Relaxed structures from a DFT study of As on Nb's site in Nb2O5 (C2/c)

They can include metastable forms and reference structures, such as a clean host or a free molecule. Learned potentials proposed many of the starting structures, and made any amorphous part.

A periodic cell (AsNb19O50, charge +2), relaxed in DD-RSH-CAM:
70
Lattice="6.3972 -7.3394 0.0298 -7.8231 -2.4465 5.3619 -4.9713 -7.3394 -5.4214" pbc="T T T"
Nb -3.482 -11.008 -4.078
Nb -0.675 -13.484 -4.039
O -5.289 -6.647 -3.839
As -3.659 -5.978 -3.584
O -1.704 -14.994 -3.368
O -1.711 -10.09 -3.381
O 2.128 -11.898 -2.798
O -4.23 -9.522 -2.814
O -0.806 -7.572 -2.694
O -0.808 -12.44 -2.596
O -7.154 -10.06 -2.637
O -3.279 -11.887 -2.072
O -3.332 -6.933 -2.144
O 3.18 -9.457 -1.972
Nb -4.14 -13.375 -1.38
Nb -1.404 -10.972 -1.369
Nb -7.868 -8.595 -1.413
Nb -1.371 -6.066 -1.428
O 0.387 -5.471 -1.377
O -5.996 -12.959 -1.298
O 0.382 -10.354 -1.288
Nb -4.277 -8.595 -1.338
O -6.076 -8.002 -1.321
Nb 2.213 -6.095 -1.327
Nb 2.188 -10.913 -1.21
O -2.5 -14.398 -0.687
O -8.826 -11.885 -0.664
O -2.476 -9.469 -0.724
O -2.436 -4.57 -0.697
O 3.983 -7.005 -0.634
O -4.938 -10.104 -0.145
O 1.496 -7.571 -0.09
O -4.915 -5.151 -0.121
O -1.509 -7.113 0.007
O 1.517 -2.533 -0.038
O -4.921 -15.44 0.07
O -7.869 -14.435 0.063
O -1.538 -12.001 0.074
O -7.96 -9.595 0.072
O -1.431 -2.186 0.105
O -10.781 -9.453 0.416
O -3.988 -12.64 0.641
O -3.967 -7.672 0.632
O -3.931 -2.768 0.632
O 2.444 -5.168 0.675
Nb -8.355 -11.139 1.292
O -0.341 -9.168 1.312
Nb -2.131 -8.559 1.283
O -6.778 -6.756 1.295
Nb -8.578 -6.184 1.279
Nb -4.954 -6.17 1.324
O -0.316 -4.288 1.331
Nb -2.119 -3.731 1.321
O -6.657 -11.724 1.433
Nb -4.824 -11.028 1.357
Nb 1.452 -8.548 1.379
O -3.153 -10.126 1.956
O -9.724 -7.684 2.034
O -3.147 -5.218 2.01
O -5.655 -4.65 2.543
O -5.603 -9.543 2.578
O 0.775 -7.102 2.619
O -8.62 -5.186 2.725
O -2.189 -7.588 2.753
O -4.649 -7.009 3.347
O -4.656 -2.141 3.313
O -1.093 -10.392 3.915
Nb -2.867 -10.992 4.036
Nb -2.862 -6.098 4.021
Nb -5.701 -3.635 3.963

A periodic cell (AsNb19O50, charge +1, net moment 1 μB), relaxed in DD-RSH-CAM:
70
Lattice="6.3972 -7.3394 0.0298 -7.8231 -2.4465 5.3619 -4.9713 -7.3394 -5.4214" pbc="T T T"
Nb -0.596 -13.512 -4.065
Nb -3.502 -11.045 -4.084
O -5.173 -6.704 -3.997
As -3.465 -6.177 -3.774
O -1.686 -14.991 -3.403
O -1.745 -10.089 -3.383
O 2.25 -12.042 -2.841
O -4.236 -9.543 -2.804
O -0.751 -12.481 -2.63
O -7.171 -10.044 -2.645
O -0.761 -7.573 -2.585
O -3.249 -11.903 -2.065
O -3.284 -6.963 -2.136
O 3.145 -9.488 -2.012
Nb -4.187 -13.386 -1.369
Nb -1.427 -10.978 -1.395
O 0.384 -10.425 -1.374
Nb -7.856 -8.559 -1.43
Nb -4.26 -8.568 -1.358
O -6.057 -7.951 -1.377
Nb -1.38 -6.064 -1.383
O -6.025 -12.898 -1.323
Nb 2.191 -11.015 -1.342
Nb 2.207 -6.083 -1.298
O 0.389 -5.457 -1.338
O -2.528 -14.39 -0.68
O -8.853 -11.882 -0.691
O -2.455 -9.467 -0.721
O -2.435 -4.571 -0.707
O 3.986 -7.007 -0.646
O -4.945 -10.053 -0.135
O 1.487 -7.574 -0.085
O -4.915 -5.156 -0.13
O 1.477 -2.654 -0.085
O -4.975 -15.064 0.01
O -7.862 -14.431 0.057
O -1.515 -12.002 0.057
O -7.899 -9.525 0.053
O -1.506 -7.09 0.051
O -1.469 -2.19 0.079
O -3.969 -7.657 0.649
O -3.956 -2.775 0.614
O -3.987 -12.569 0.655
O -10.459 -9.953 0.721
O 2.463 -5.196 0.686
O -6.785 -11.602 1.339
Nb -8.571 -11.002 1.3
Nb -4.956 -11.027 1.344
O -0.348 -9.165 1.321
Nb -2.159 -8.585 1.316
O -6.777 -6.726 1.302
Nb -8.585 -6.162 1.263
Nb -4.95 -6.141 1.34
O -0.356 -4.293 1.333
Nb -2.154 -3.701 1.306
Nb 1.463 -8.585 1.364
O -3.17 -10.116 1.98
O -9.63 -7.733 1.964
O -3.161 -5.209 2.004
O -5.612 -9.532 2.6
O 0.77 -7.094 2.628
O -5.646 -4.629 2.595
O -8.618 -5.186 2.733
O -2.194 -7.583 2.766
O -4.671 -2.119 3.341
O -4.649 -7.004 3.36
Nb -2.88 -10.995 4.002
O -1.096 -10.385 3.991
Nb -2.885 -6.074 4.025
Nb -5.692 -3.617 4.037

A periodic cell (AsNb19O50), relaxed in DD-RSH-CAM:
70
Lattice="6.3972 -7.3394 0.0298 -7.8231 -2.4465 5.3619 -4.9713 -7.3394 -5.4214" pbc="T T T"
Nb -0.58 -13.514 -4.08
O -5.145 -6.675 -4.055
Nb -3.513 -11.09 -4.034
As -3.44 -6.086 -3.926
O -1.676 -15.002 -3.414
O -1.749 -10.101 -3.373
O 2.252 -12.018 -2.841
O -4.23 -9.559 -2.792
O -7.156 -10.049 -2.654
O -0.734 -12.504 -2.639
O -0.763 -7.576 -2.594
O -3.274 -6.941 -2.195
O -3.238 -11.965 -2.01
O 3.135 -9.474 -2.011
O -6.061 -12.846 -1.358
Nb -1.502 -11.03 -1.398
Nb 2.149 -11.005 -1.358
O 0.346 -10.458 -1.396
Nb -7.841 -8.548 -1.417
Nb -4.229 -8.521 -1.387
O -6.032 -7.944 -1.396
Nb -1.421 -6.062 -1.399
Nb 2.186 -6.079 -1.295
O 0.369 -5.47 -1.349
Nb -4.288 -13.561 -1.239
O -2.412 -14.368 -0.675
O -8.86 -11.886 -0.689
O -2.456 -9.463 -0.717
O 3.983 -7.011 -0.651
O -2.447 -4.569 -0.715
O -4.934 -10.017 -0.124
O 1.479 -7.58 -0.081
O -4.924 -5.15 -0.125
O -4.911 -14.951 -0.01
O -7.87 -14.426 0.047
O -1.519 -7.087 0.034
O 1.483 -2.681 -0.036
O -1.49 -11.984 0.106
O -7.878 -9.527 0.055
O -1.478 -2.189 0.083
O -3.965 -7.643 0.642
O -3.964 -2.774 0.623
O -3.961 -12.539 0.678
O -10.426 -9.983 0.7
O 2.464 -5.22 0.69
O -6.789 -11.595 1.322
Nb -8.6 -11.007 1.3
Nb -4.975 -11.015 1.33
O -0.352 -9.158 1.327
Nb -2.163 -8.591 1.31
O -6.762 -6.734 1.324
Nb -8.558 -6.145 1.267
Nb -4.949 -6.133 1.346
O -0.367 -4.308 1.325
Nb -2.163 -3.698 1.302
Nb 1.466 -8.578 1.378
O -9.613 -7.712 1.94
O -3.158 -10.106 1.991
O -3.176 -5.207 2.005
O -5.616 -9.53 2.604
O -5.65 -4.638 2.619
O 0.769 -7.137 2.659
O -2.199 -7.574 2.756
O -8.609 -5.187 2.755
O -4.664 -7.011 3.359
O -4.657 -2.139 3.357
Nb -2.892 -11.001 3.998
O -1.098 -10.396 4.01
Nb -2.888 -6.065 4.019
Nb -5.693 -3.623 4.067

A periodic cell (AsNb19O50, charge -1, net moment 1 μB), relaxed in DD-RSH-CAM:
70
Lattice="6.3972 -7.3394 0.0298 -7.8231 -2.4465 5.3619 -4.9713 -7.3394 -5.4214" pbc="T T T"
O 1.075 -14.021 -4.076
Nb -0.775 -13.467 -4.084
Nb -3.533 -11.024 -4.046
As -3.799 -5.858 -3.988
O -1.725 -14.993 -3.407
O -1.732 -10.137 -3.402
O 2.127 -11.93 -2.861
O -4.191 -9.547 -2.825
O -7.158 -10.023 -2.681
O -0.759 -12.489 -2.611
O -0.794 -7.586 -2.629
O -3.237 -11.941 -2.005
O 3.141 -9.482 -2.006
O -3.264 -7.025 -1.913
O -6.011 -12.816 -1.378
Nb -1.474 -10.997 -1.385
O 0.378 -10.388 -1.367
Nb -7.822 -8.54 -1.419
Nb -4.23 -8.521 -1.354
O -6.037 -7.92 -1.405
Nb -1.453 -6.106 -1.395
Nb -4.231 -13.47 -1.29
Nb 2.154 -10.939 -1.275
Nb 2.17 -6.09 -1.33
O 0.371 -5.513 -1.328
O -8.786 -11.953 -0.796
O -2.443 -14.374 -0.666
O -2.435 -9.469 -0.701
O 3.954 -7.017 -0.675
O -2.447 -4.565 -0.705
O -5.036 -14.91 -0.098
O -4.921 -10.034 -0.115
O 1.476 -7.596 -0.08
O -4.916 -5.153 -0.137
O 1.465 -2.766 -0.123
O -7.81 -9.53 0.03
O -7.877 -14.418 0.058
O -1.438 -11.956 0.076
O -1.462 -7.08 0.09
O -1.473 -2.186 0.068
O -10.215 -10.3 0.473
O -3.973 -2.781 0.607
O -3.935 -12.558 0.671
O -3.95 -7.674 0.684
O 2.451 -5.231 0.697
O -6.752 -11.639 1.263
Nb -8.641 -11.02 1.252
Nb -5.005 -11.043 1.339
O -0.36 -9.19 1.329
Nb -2.192 -8.584 1.309
O -6.741 -6.744 1.307
Nb -8.564 -6.141 1.314
O -0.361 -4.308 1.341
Nb -2.152 -3.712 1.293
Nb 1.415 -8.58 1.385
Nb -4.971 -6.116 1.36
O -3.152 -10.09 2.014
O -3.119 -5.22 1.977
O -9.443 -7.569 2.067
O -5.648 -9.56 2.58
O 0.772 -7.112 2.637
O -5.589 -4.675 2.587
O -2.159 -7.595 2.775
O -8.551 -5.077 2.751
O -4.652 -7.047 3.349
O -4.647 -2.131 3.321
Nb -2.835 -10.971 3.998
Nb -2.833 -6.099 4.004
O -1.047 -10.367 4.051
Nb -5.64 -3.61 4.072

A periodic cell (AsNb19O50, charge -2), relaxed in DD-RSH-CAM:
70
Lattice="6.3972 -7.3394 0.0298 -7.8231 -2.4465 5.3619 -4.9713 -7.3394 -5.4214" pbc="T T T"
O 0.978 -13.999 -4.161
Nb -0.797 -13.464 -4.082
As -3.775 -5.934 -4.054
Nb -3.543 -11.024 -4.027
O -1.743 -15.008 -3.379
O -1.726 -10.144 -3.405
O 2.092 -11.901 -2.878
O -4.18 -9.526 -2.815
O -7.155 -10.03 -2.654
O -0.761 -12.495 -2.59
O -0.817 -7.601 -2.623
O -3.236 -11.929 -1.992
O 3.16 -9.485 -1.989
O -3.233 -7.076 -1.74
O -6.029 -12.761 -1.415
Nb -1.476 -11.017 -1.374
Nb -7.827 -8.529 -1.394
O -6.039 -7.919 -1.381
Nb -1.482 -6.137 -1.357
Nb -4.278 -13.491 -1.28
Nb 2.137 -10.995 -1.317
O 0.366 -10.385 -1.35
Nb -4.235 -8.556 -1.3
Nb 2.154 -6.093 -1.32
O 0.372 -5.545 -1.296
O -8.769 -11.961 -0.816
O -2.426 -9.484 -0.66
O 3.936 -7.022 -0.672
O -2.447 -4.577 -0.694
O -2.444 -14.379 -0.641
O -5.101 -14.832 -0.141
O -4.916 -10.05 -0.087
O 1.483 -7.617 -0.075
O -4.901 -5.161 -0.14
O 1.458 -2.775 -0.117
O -7.798 -9.532 0.05
O -7.912 -14.391 0.072
O -1.409 -11.956 0.097
O -1.473 -2.187 0.088
O -1.414 -7.081 0.162
O -10.168 -10.367 0.438
O -3.925 -12.556 0.697
O -3.948 -7.692 0.74
O 2.418 -5.23 0.698
O -3.96 -2.78 0.652
O -6.734 -11.666 1.278
Nb -8.616 -11.044 1.26
Nb -2.163 -8.599 1.331
O -6.721 -6.753 1.313
Nb -8.552 -6.135 1.339
Nb -2.166 -3.705 1.313
Nb -4.988 -11.062 1.376
O -0.347 -9.217 1.368
Nb 1.441 -8.596 1.394
Nb -4.963 -6.13 1.369
O -0.366 -4.294 1.351
O -3.152 -10.095 2.036
O -3.11 -5.234 1.978
O -9.335 -7.541 2.143
O -5.664 -9.572 2.59
O 0.768 -7.102 2.636
O -5.577 -4.684 2.579
O -2.145 -7.618 2.808
O -8.528 -5.045 2.765
O -4.66 -7.052 3.348
O -4.651 -2.13 3.346
Nb -2.842 -10.97 4.018
Nb -2.833 -6.103 4.003
O -7.438 -3.022 4.046
Nb -5.643 -3.626 4.072
